Relaxed structures: AuIn5

In AuIn5, every Au atom was replaced by Li, Cu or Hg. Each began in the structure of AuIn5, and the atoms and the lattice relaxed within its symmetry.

AuIn5 (P4/mmm), relaxed in PBEsol (our DFT code):
{"group": "P4/mmm", "cell": {"a": 3.257, "c": 13.417}, "sites": [["Au", "1a", 0, 0, 0], ["In", "1d", 0.5, 0.5, 0.5], ["In", "2g", 0, 0, 0.3212], ["In", "2h", 0.5, 0.5, 0.1381]]}

AuIn5 (P4/mmm), relaxed in r2SCAN (our DFT code):
{"group": "P4/mmm", "cell": {"a": 3.285, "c": 13.563}, "sites": [["Au", "1a", 0, 0, 0], ["In", "1d", 0.5, 0.5, 0.5], ["In", "2g", 0, 0, 0.3216], ["In", "2h", 0.5, 0.5, 0.1377]]}

AuIn5 (P4/mmm), relaxed in MS-B86bl (VASP):
{"group": "P4/mmm", "cell": {"a": 3.272, "c": 13.532}, "sites": [["Au", "1a", 0, 0, 0], ["In", "1d", 0.5, 0.5, 0.5], ["In", "2g", 0, 0, 0.3208], ["In", "2h", 0.5, 0.5, 0.1365]]}

AuIn5 (P4/mmm), relaxed in HSE06 (our DFT code):
{"group": "P4/mmm", "cell": {"a": 3.277, "c": 13.836}, "sites": [["Au", "1a", 0, 0, 0], ["In", "1d", 0.5, 0.5, 0.5], ["In", "2g", 0, 0, 0.3201], ["In", "2h", 0.5, 0.5, 0.1361]]}

LiIn5 (P4/mmm), relaxed in r2SCAN (our DFT code):
{"group": "P4/mmm", "cell": {"a": 3.234, "c": 13.846}, "sites": [["In", "1d", 0.5, 0.5, 0.5], ["In", "2g", 0, 0, 0.3174], ["In", "2h", 0.5, 0.5, 0.1444], ["Li", "1a", 0, 0, 0]]}

LiIn5 (P4/mmm), relaxed in MS-B86bl (VASP):
{"group": "P4/mmm", "cell": {"a": 3.258, "c": 13.663}, "sites": [["In", "1d", 0.5, 0.5, 0.5], ["In", "2g", 0, 0, 0.3206], ["In", "2h", 0.5, 0.5, 0.1467], ["Li", "1a", 0, 0, 0]]}

LiIn5 (P4/mmm), relaxed in HSE06 (our DFT code) (doubtful: it relaxed to a cell whose proportions differ from the given one's by over 8%):
{"group": "P4/mmm", "cell": {"a": 3.141, "c": 14.964}, "sites": [["In", "1d", 0.5, 0.5, 0.5], ["In", "2g", 0, 0, 0.313], ["In", "2h", 0.5, 0.5, 0.1386], ["Li", "1a", 0, 0, 0]]}

CuIn5 (P4/mmm), unstable to distortion according to a learned potential, relaxed in PBEsol (our DFT code):
{"group": "P4/mmm", "cell": {"a": 3.17, "c": 13.45}, "sites": [["Cu", "1a", 0, 0, 0], ["In", "1d", 0.5, 0.5, 0.5], ["In", "2g", 0, 0, 0.3125], ["In", "2h", 0.5, 0.5, 0.1251]]}

CuIn5 (P4/mmm), unstable to distortion according to a learned potential, relaxed in r2SCAN (our DFT code):
{"group": "P4/mmm", "cell": {"a": 3.187, "c": 13.637}, "sites": [["Cu", "1a", 0, 0, 0], ["In", "1d", 0.5, 0.5, 0.5], ["In", "2g", 0, 0, 0.3122], ["In", "2h", 0.5, 0.5, 0.1239]]}

CuIn5 (P4/mmm), held on the lattice of AuIn5, relaxed in PBEsol (our DFT code):
{"group": "P4/mmm", "cell": {"a": 3.257, "c": 13.418}, "sites": [["Cu", "1a", 0, 0, 0], ["In", "1d", 0.5, 0.5, 0.5], ["In", "2g", 0, 0, 0.3125], ["In", "2h", 0.5, 0.5, 0.1241]]}

CuIn5 (P4/mmm), held on the lattice of AuIn5, relaxed in r2SCAN (our DFT code):
{"group": "P4/mmm", "cell": {"a": 3.285, "c": 13.564}, "sites": [["Cu", "1a", 0, 0, 0], ["In", "1d", 0.5, 0.5, 0.5], ["In", "2g", 0, 0, 0.3129], ["In", "2h", 0.5, 0.5, 0.123]]}

CuIn5 (P4/mmm), held on the lattice of AuIn5, relaxed in HSE06 (our DFT code):
{"group": "P4/mmm", "cell": {"a": 3.276, "c": 13.841}, "sites": [["Cu", "1a", 0, 0, 0], ["In", "1d", 0.5, 0.5, 0.5], ["In", "2g", 0, 0, 0.3116], ["In", "2h", 0.5, 0.5, 0.1248]]}
